Monoclinic Sc2Ni2Si from first principles

The starting structure is a calculated one from the Alexandria database (agm002317724).

Structure relaxed by r2SCAN in our DFT code. Also run on that structure: the hybrid HSE06 (our DFT code). Relaxed separately: PBEsol (our DFT code) and the machine-learned potential MACE-MPA-0.

Computing times, on virtual CPUs of a shared AMD EPYC server
Method | k-points | One run
r2SCAN (our DFT code) | 8×8×5 | 89 s on 1 CPU
r2SCAN (VASP) | 8×8×5 | not given
PBEsol (our DFT code) | 8×8×5 | 65 s on 1 CPU
r2SCAN (our DFT code, second run) | 8×8×5 | 72 s on 1 CPU
HSE06 (our DFT code) | 8×8×5 | 69 s on 8 CPUs
MACE-MPA-0 | n/a | under 1 s on 1 CPU
One run is the wall time to compute the 10-atom cell from scratch, at fixed geometry with those k-points, plus any analysis of its bands, orbitals and charges, which differs between methods.

The properties listed below are for a state with no moment on Ni. HSE06 tends to make a metal's bands too wide and its moments too large, so a GGA is often nearer to measurement. The density of states is a broadened average over interpolated bands, and can be 20% or more from the value at the Fermi level itself.

The crystal is monoclinic (C2/c). Its primitive cell in extended XYZ format, in Å:
10
Lattice="4.3172 -2.5302 0.0197 4.3172 2.5302 0.0197 -1.7424 0 6.9573" pbc="T T T"
Si 3.882 0.749 1.759
Si 3.01 -0.749 5.238
Sc 1.039 0.709 1.052
Sc 5.853 -0.709 5.944
Sc 6.724 0.709 2.466
Sc 0.168 -0.709 4.531
Ni 4.573 -0.669 3.497
Ni 2.319 0.669 3.5
Ni 3.19 -0.669 0.021
Ni 3.702 0.669 6.975

At 0 K, PBEsol finds no imaginary vibration at the zone centre.

Formation energy (eV/atom): r2SCAN gives −0.731, PBEsol gives −0.754, MACE-MPA-0 gives −0.712
Volume per atom (Å³): r2SCAN gives 15.22, PBEsol gives 14.93, MACE-MPA-0 gives 15.38
Bulk modulus (GPa): PBEsol gives 130, MACE-MPA-0 gives 111
Density of states at E_F (states/eV per atom): r2SCAN gives 0.59, HSE06 gives 0.45, PBEsol gives 0.67
Shear modulus (GPa): PBEsol gives 46, MACE-MPA-0 gives 41
Debye temperature from elasticity (K): PBEsol gives 404, MACE-MPA-0 gives 383
Highest phonon at Γ (cm⁻¹): PBEsol gives 376, MACE-MPA-0 gives 328

It has no band gap in r2SCAN, and the states at the Fermi level are mainly Sc d and Ni d. It has none in HSE06 either.